Hf3FeCo2 (P-3m1)

The starting structure is a calculated one from the Alexandria database (agm005726864).

How was it computed?
PBEsol: plane-wave DFT (VASP), gave the structure
MACE-MPA-0: machine-learned potential, relaxed for itself
r2SCAN: meta-GGA DFT (GPAW), at the PBEsol geometry

Computing times, on virtual CPUs of a shared Intel Xeon server
Method | k-points | One run
PBEsol (VASP) | 9×9×3 | not given
r2SCAN (GPAW) | 9×9×3 | 13 min on 8 CPUs
MACE-MPA-0 | n/a | under 1 s on 1 CPU
PBEsol+DMFT (w2dynamics) | 10×10×4 | not given
One run is the wall time to compute the 12-atom cell from scratch, at fixed geometry with those k-points, plus any analysis of its bands, orbitals and charges, which differs between methods. DMFT's k-points and times are for primitive cells, which can have fewer atoms, and one run covers its bands and all the iterations of its loop.

Bulk Hf3FeCo2 was computed with parallel spins. At its relaxed geometry under PBEsol, one antiparallel start ends about 25 meV per magnetic atom higher, and no other order was tried. The k-mesh alone can make changes of about 3% in the density of states, so its trend here is hardly resolved.

What does the calculation predict?
Property | PBEsol | MACE-MPA-0 | r2SCAN
Formation energy (eV/atom) | −0.396 | −0.373 | n/a
Spin moment per atom (μB) | 0.30 | n/a | 0.35
Volume per atom (Å³) | 14.99 | 15.56 | n/a
Bulk modulus (GPa) | n/a | 142 | n/a

It has no band gap in PBEsol, and the states at the Fermi level are mainly Co d and Hf d. r2SCAN-L in the program VASP has no result, as it failed a test of convergence. Dynamical mean-field theory (PBEsol+DMFT in w2dynamics; U = 7.3 eV and J = 0.88 eV on Co d; U = 6.6 eV and J = 0.82 eV on Fe d) describes the paramagnet at 600 K. Such results depend on U and J. The paramagnet is a Fermi liquid. It has a mass enhancement of 1.7 and no large unscreened d moment.

What is known of its stability?
At 0 K, MACE-MPA-0 finds no imaginary vibration in a supercell of 48 atoms.

Where are the atoms?
The crystal is trigonal (P-3m1). Its primitive cell in POSCAR format:
Hf3FeCo2
1.0
2.1968 3.8051 0
2.1968 -3.8051 0
0 0 -10.7594
Fe Co Hf
2 4 6
Direct
0.3333 0.6667 0.8333
0.6667 0.3333 0.1667
0 0 0
0 0 0.5
0.3333 0.6667 0.3333
0.6667 0.3333 0.6667
0 0 0.2487
0 0 0.7513
0.3333 0.6667 0.0831
0.6667 0.3333 0.9169
0.3333 0.6667 0.5846
0.6667 0.3333 0.4154